Relaxed structures: K2CrOF5

The amount of S in K2CrOF5 was varied, by putting it in place of one F atom (site 2 of 3) in cells of 36 and 18 atoms. In each cell the atoms and the lattice relaxed.

K2CrOF5 (Cmcm), spin-polarized, relaxed in PBEsol:
{"group": "Cmcm", "cell": {"a": 8.574, "b": 7.848, "c": 8.167}, "sites": [["Cr", "4c", 0, 0.2919, 0.25], ["F", "4c", 0, 0.0436, 0.25], ["F", "8f", 0, 0.2643, 0.0268], ["F", "8g", 0.2137, 0.2647, 0.25], ["K", "8e", 0.2144, 0, 0], ["O", "4c", 0, 0.4917, 0.25]]}

K2CrOF5 (Cmcm), spin-polarized, relaxed in r2SCAN+rVV10:
{"group": "Cmcm", "cell": {"a": 8.32, "b": 7.664, "c": 8.124}, "sites": [["Cr", "4c", 0, 0.293, 0.25], ["F", "4c", 0, 0.0401, 0.25], ["F", "8f", 0, 0.2672, 0.0249], ["F", "8g", 0.2197, 0.2639, 0.25], ["K", "8e", 0.2194, 0, 0], ["O", "4c", 0, 0.4971, 0.25]]}

K2CrOF5 (Cmcm), spin-polarized, relaxed in HSE06:
{"group": "Cmcm", "cell": {"a": 8.859, "b": 7.896, "c": 8.259}, "sites": [["Cr", "4c", 0, 0.2962, 0.25], ["F", "4c", 0, 0.0478, 0.25], ["F", "8f", 0, 0.2677, 0.0302], ["F", "8g", 0.2066, 0.2699, 0.25], ["K", "8e", 0.2069, 0, 0], ["O", "4c", 0, 0.4911, 0.25]]}

S substituting for F (site 2 of 3) in K2CrOF5 (Cmcm), 5% S, spin-polarized, relaxed in r2SCAN:
36
Lattice="0.1351 7.8731 -0.2447 -8.9974 -0.1334 -0.4607 4.0748 -4.1275 8.3641" pbc="T T T"
K -7.009 7.566 -0.591
F -0.01 2.065 -0.022
F -4.645 5.712 -0.015
F -7.224 1.952 1.357
F -2.841 6.529 1.539
F -1.879 2.098 1.733
Cr -4.661 6.284 1.735
F -0.075 0.33 1.843
Cr -0.053 2.319 1.778
O -0.053 3.876 1.804
F -6.416 5.607 1.797
O -5.272 -0.101 1.998
F -4.214 4.474 2.275
K -6.426 3.423 3.48
F -0.101 2.096 3.621
F -4.271 1.67 3.714
K -1.92 0.051 3.785
K -2.429 3.562 3.996
K 1.364 -0.187 4.051
F -0.37 5.509 4.095
S -4.55 -1.751 4.349
O -4.55 -0.513 5.281
Cr -4.656 1.387 5.52
F 2.467 1.516 5.709
F -4.731 3.253 5.73
F 1.564 -2.165 5.94
F -2.783 1.516 5.857
O 0.064 3.799 5.963
F -0.407 -0.576 6.054
Cr -0.25 -2.52 6.155
F -2.085 -2.515 6.362
F -4.948 1.191 7.374
K -2.474 -0.277 7.823
F -0.058 -2.194 7.94
K 1.622 -0.029 8.02
K 2.183 -4.069 8.17

S substituting for F (site 2 of 3) in K2CrOF5 (Cmcm), 5% S, spin-polarized, relaxed in PBEsol:
36
Lattice="0.1411 7.8828 -0.2708 -9.0722 -0.1379 -0.4684 4.1116 -4.1562 8.4147" pbc="T T T"
K -7.087 7.585 -0.605
F 0.018 2.045 0.004
F -4.722 5.663 0.002
F -7.3 1.961 1.399
F -2.9 6.573 1.442
F -1.883 2.083 1.738
Cr -4.71 6.3 1.733
Cr -0.057 2.313 1.805
O -0.072 3.875 1.808
F -6.454 5.597 1.805
F -0.068 0.313 1.861
O -5.339 -0.096 2.024
F -4.212 4.502 2.312
K -6.41 3.442 3.478
F -0.137 2.079 3.639
F -4.263 1.664 3.742
K -1.949 0.01 3.766
K -2.442 3.57 4.019
K 1.368 -0.217 4.064
F -0.394 5.487 4.108
S -4.546 -1.739 4.295
O -4.571 -0.487 5.266
Cr -4.695 1.325 5.515
F 2.536 1.495 5.658
F -4.779 3.183 5.758
F 1.574 -2.147 5.931
F -2.849 1.486 5.901
O 0.144 3.79 5.967
F -0.429 -0.602 6.077
Cr -0.225 -2.54 6.185
F -2.056 -2.588 6.444
F -5.041 1.123 7.344
K -2.512 -0.335 7.833
F 0.001 -2.2 7.964
K 1.604 -0.028 8.063
K 2.215 -4.043 8.229

S substituting for F (site 2 of 3) in K2CrOF5 (Cmcm), 5% S, spin-polarized, relaxed in r2SCAN+rVV10:
36
Lattice="0.1093 7.7483 -0.2027 -8.8115 -0.107 -0.445 3.9926 -4.0329 8.248" pbc="T T T"
K -6.833 7.472 -0.543
F -0.01 2.035 -0.034
F -4.488 5.649 -0.04
F -7.048 1.942 1.374
F -2.699 6.309 1.602
F -1.886 2.037 1.716
F -6.331 5.636 1.709
Cr -4.539 6.205 1.715
F -0.067 0.301 1.835
Cr -0.061 2.275 1.765
O -0.077 3.833 1.801
O -5.021 -0.029 1.903
F -4.232 4.374 2.259
K -6.427 3.468 3.493
F -0.105 2.07 3.615
F -4.285 1.707 3.674
K -1.878 0.032 3.772
K -2.397 3.546 3.927
K 1.406 -0.125 4.012
F -0.277 5.434 4.062
S -4.513 -1.707 4.295
O -4.536 -0.468 5.228
Cr -4.59 1.429 5.488
F 2.339 1.584 5.746
F -4.623 3.289 5.7
F -2.711 1.531 5.766
F 1.56 -2.144 5.986
F -0.363 -0.509 5.973
O -0.046 3.738 5.968
Cr -0.268 -2.45 6.097
F -2.108 -2.37 6.18
F -4.815 1.232 7.349
K -2.405 -0.213 7.763
F -0.184 -2.117 7.886
K 1.613 -0.04 7.95
K 2.231 3.71 7.859

S substituting for F (site 2 of 3) in K2CrOF5 (Cmcm), 5% S, spin-polarized, relaxed in HSE06:
36
Lattice="0.1097 8.0645 -0.268 -9.2678 -0.1026 -0.489 4.2306 -4.2628 8.5395" pbc="T T T"
F -0.032 2.104 0.034
F -4.73 5.832 0.061
F -7.494 2.034 1.361
F -3.013 6.801 1.649
F -1.871 2.193 1.794
Cr -0.052 2.384 1.825
O -0.011 3.917 1.835
Cr -4.81 6.445 1.787
F -0.085 0.375 1.893
F -6.527 5.702 1.866
O -5.46 -0.169 2.077
F -4.293 4.671 2.385
K -6.493 3.434 3.478
F -0.11 2.154 3.653
F -4.32 1.72 3.825
K -1.972 0.127 3.897
K 1.364 -0.224 4.068
K -2.537 3.648 4.057
F -0.58 5.657 4.182
S -4.668 -1.761 4.448
O -4.66 -0.538 5.346
Cr -4.826 1.443 5.615
F 2.593 1.444 5.679
F 1.543 -2.272 5.791
F -4.954 3.312 5.834
O 0.032 3.925 5.962
F -2.96 1.552 6.059
Cr -0.222 -2.605 6.209
F -0.38 -0.643 6.172
F -2.023 -2.588 6.623
K -2.453 -0.262 7.945
F 4.014 1.308 7.927
K -3.127 3.599 7.87
F 0.191 -2.32 7.962
K 1.669 -0.048 8.057
K 2.293 -4.193 8.43

S substituting for F (site 2 of 3) in K2CrOF5 (Cmcm), 10% S, spin-polarized, relaxed in r2SCAN:
18
Lattice="5.1499 -4.5444 0.2617 4.5639 3.8803 0.2027 -0.3739 -0.0368 7.6939" pbc="T T T"
K 1.692 0.292 0.081
F 4.488 -3.176 0.739
F 6.427 -1.688 1.332
O 4.104 -0.682 1.867
Cr 4.799 -2.051 2.162
F 5.887 -3.691 2.809
F 3.361 -2.879 2.946
K 8.481 -1.567 3.026
S 5.534 -1.453 4.246
K 2.183 -0.693 4.161
F 4.668 1.254 4.416
F 2.492 1.553 5.744
F 4.307 3.385 5.679
Cr 4.281 1.519 6.2
O 4.32 0.006 6.623
F 6.076 1.857 6.558
K 7.141 -0.489 6.972
F 3.817 2.197 7.865

S substituting for F (site 2 of 3) in K2CrOF5 (Cmcm), 10% S, spin-polarized, relaxed in PBEsol:
18
Lattice="5.082 -4.4464 0.3108 4.613 3.9138 0.1256 -0.4086 -0.1588 7.7863" pbc="T T T"
K 1.731 0.268 0.107
F 4.498 -3.076 0.762
F 6.434 -1.633 1.404
O 4.114 -0.558 1.874
Cr 4.77 -1.945 2.187
F 5.804 -3.611 2.912
F 3.278 -2.756 2.899
K 8.428 -1.408 3.138
K 2.126 -0.724 4.232
S 5.473 -1.433 4.257
F 4.581 1.143 4.409
F 4.241 3.29 5.633
F 2.453 1.445 5.852
Cr 4.267 1.44 6.208
F 6.071 1.805 6.495
O 4.353 -0.08 6.619
K 7.072 -0.522 7.136
F 3.884 2.131 7.88

S substituting for F (site 2 of 3) in K2CrOF5 (Cmcm), 10% S, spin-polarized, relaxed in r2SCAN+rVV10:
18
Lattice="5.1575 -4.4965 0.2187 4.5152 3.7804 0.236 -0.3655 0.0353 7.4979" pbc="T T T"
K 1.684 0.307 0.091
F 4.104 2.157 0.219
F 4.52 -3.053 0.603
F 6.417 -1.595 1.307
O 4.079 -0.607 1.833
Cr 4.774 -1.987 2.074
F 5.857 -3.644 2.7
F 3.321 -2.857 2.782
K 8.423 -1.624 3.013
K 2.192 -0.69 4.025
S 5.448 -1.501 4.204
F 4.731 1.187 4.324
F 2.508 1.538 5.54
F 4.311 3.349 5.525
Cr 4.272 1.489 6.085
O 4.282 -0.021 6.519
F 6.043 1.843 6.499
K 7.166 -0.454 6.732
